Relaxed structures: As4Se3S3

In a sheet of As4Se3S3, every As atom was replaced by Sb or Bi. Each began in the structure of As4Se3S3, and the atoms and the in-plane lattice relaxed within its symmetry.

A sheet of Sb4Se3S3, relaxed in PBEsol (VASP):
10
Lattice="4.1043 0 0 0 12.5828 0 0 0 16.0306" pbc="T T F"
S 2.092 5.1 6.547
S 2.092 10.553 6.547
Sb 3.753 3.285 7.106
Sb 3.753 12.369 7.106
Se 0.123 7.827 7.551
S 2.189 1.535 8.091
Sb 1.785 6.069 8.767
Sb 1.785 9.584 8.767
Se 0.036 4.167 9.487
Se 0.036 11.486 9.487

A sheet of Bi4Se3S3, relaxed in PBEsol (VASP):
10
Lattice="4.0462 0 0 0 11.9723 0 0 0 16.3524" pbc="T T F"
S 1.942 1.461 6.392
Bi 3.965 3.426 6.744
Bi 3.965 11.468 6.744
S 1.942 5.372 6.847
S 1.942 9.522 6.847
Se 3.965 3.266 9.415
Bi 1.942 5.37 9.399
Bi 1.942 9.524 9.399
Se 3.965 11.628 9.415
Se 3.965 7.447 9.789
